Relaxed structures: Ge15Si

Hydrostatic pressure was applied to Ge15Si. The atoms and the lattice relaxed at each pressure.

Ge15Si (Pm), at 1 GPa, relaxed in PBEsol (GPAW):
{"group": "Pm", "cell": {"a": 6.887, "b": 3.989, "c": 13.062, "beta": 90.01}, "sites": [["Ge", "1a", 0.1661, 0, 0.1559], ["Ge", "1a", 0.1663, 0, 0.3442], ["Ge", "1a", 0.4957, 0, 0.5953], ["Ge", "1a", 0.4993, 0, 0.408], ["Ge", "1a", 0.4994, 0, 0.0927], ["Ge", "1a", 0.4995, 0, 0.9056], ["Ge", "1a", 0.8338, 0, 0.6559], ["Ge", "1a", 0.8339, 0, 0.8442], ["Ge", "1b", 0.0001, 0.5, 0.0929], ["Ge", "1b", 0.0006, 0.5, 0.4074], ["Ge", "1b", 0.001, 0.5, 0.9061], ["Ge", "1b", 0.0043, 0.5, 0.5944], ["Ge", "1b", 0.334, 0.5, 0.841], ["Ge", "1b", 0.6661, 0.5, 0.1559], ["Ge", "1b", 0.6661, 0.5, 0.3449], ["Si", "1b", 0.3337, 0.5, 0.6557]]}

Ge15Si (Pm), at 2 GPa, relaxed in PBEsol (GPAW):
{"group": "Pm", "cell": {"a": 6.857, "b": 3.971, "c": 13.006, "beta": 90.0}, "sites": [["Ge", "1a", 0.1661, 0, 0.1559], ["Ge", "1a", 0.1662, 0, 0.3442], ["Ge", "1a", 0.4957, 0, 0.5953], ["Ge", "1a", 0.4992, 0, 0.408], ["Ge", "1a", 0.4994, 0, 0.0927], ["Ge", "1a", 0.4995, 0, 0.9057], ["Ge", "1a", 0.8338, 0, 0.6558], ["Ge", "1a", 0.8339, 0, 0.8441], ["Ge", "1b", 0.0001, 0.5, 0.0929], ["Ge", "1b", 0.0005, 0.5, 0.4074], ["Ge", "1b", 0.0011, 0.5, 0.9061], ["Ge", "1b", 0.0044, 0.5, 0.5944], ["Ge", "1b", 0.3341, 0.5, 0.841], ["Ge", "1b", 0.6661, 0.5, 0.1559], ["Ge", "1b", 0.6661, 0.5, 0.3449], ["Si", "1b", 0.3338, 0.5, 0.6557]]}

Ge15Si (Pm), at 3 GPa, relaxed in PBEsol (GPAW):
{"group": "Pm", "cell": {"a": 6.829, "b": 3.955, "c": 12.956, "beta": 90.0}, "sites": [["Ge", "1a", 0.1661, 0, 0.156], ["Ge", "1a", 0.1662, 0, 0.3442], ["Ge", "1a", 0.4957, 0, 0.5953], ["Ge", "1a", 0.4993, 0, 0.408], ["Ge", "1a", 0.4994, 0, 0.0927], ["Ge", "1a", 0.4995, 0, 0.9057], ["Ge", "1a", 0.8338, 0, 0.6559], ["Ge", "1a", 0.8339, 0, 0.8441], ["Ge", "1b", 0.0001, 0.5, 0.0929], ["Ge", "1b", 0.0005, 0.5, 0.4074], ["Ge", "1b", 0.0011, 0.5, 0.9061], ["Ge", "1b", 0.0044, 0.5, 0.5944], ["Ge", "1b", 0.3341, 0.5, 0.841], ["Ge", "1b", 0.6661, 0.5, 0.3449], ["Ge", "1b", 0.6661, 0.5, 0.1559], ["Si", "1b", 0.3338, 0.5, 0.6557]]}
